Computed properties of FeRhSe2 (P-4m2)

The starting structure is a calculated one from the Alexandria database (agm003178568).

Structure relaxed by rVV10 in our DFT code. Also run on that structure: the hybrid HSE06+D3(BJ) (VASP). Relaxed separately: r2SCAN+D3(BJ) (our DFT code).

Computing times, on virtual CPUs of a shared Intel Xeon server
Method | k-points | One run
rVV10 (our DFT code) | 10×10×7 | 91 s on 1 CPU
r2SCAN+D3(BJ) (our DFT code) | 10×10×7 | 61 s on 1 CPU
HSE06+D3(BJ) (VASP) | 10×10×6 | not given
PBEsol+DMFT (w2dynamics) | 10×10×6 | not given
One run is the wall time to compute the 4-atom cell from scratch, at fixed geometry with those k-points, plus any analysis of its bands, orbitals and charges, which differs between methods. HSE06+D3(BJ) (VASP) takes its exact exchange from every second k-point along each axis. DMFT's k-points and times are for primitive cells, which can have fewer atoms, and one run covers its bands and all the iterations of its loop.

The properties listed below are for a state with no moment on Fe. HSE06+D3(BJ) tends to make a metal's bands too wide and its moments too large, so a GGA is often nearer to measurement. The density of states is a broadened average over interpolated bands, and can be 20% or more from the value at the Fermi level itself. The geometry comes from the rVV10 functional, which tends to make lattice constants too large, by up to about 3%.

{"space_group": "P-4m2 (No. 115)", "abc_angstrom": [3.864, 3.864, 5.376], "angles": [90, 90, 90], "sites": [["Fe", "1a", 0, 0, 0], ["Se", "2g", 0, 0.5, 0.2674], ["Rh", "1b", 0.5, 0.5, 0]]}

Property | Method and value
Formation energy (eV/atom) | rVV10 gives −0.182, r2SCAN+D3(BJ) gives −0.152
Bulk modulus (GPa) | rVV10 gives 46, r2SCAN+D3(BJ) gives 49
Density of states within 0.4 eV of E_F (states/eV per atom) | rVV10 gives 0.67, r2SCAN+D3(BJ) gives 0.52, HSE06+D3(BJ) gives 0.36
Shear modulus (GPa) | rVV10 gives 25, r2SCAN+D3(BJ) gives 29

At 0 K, rVV10 finds no imaginary vibration at the zone centre.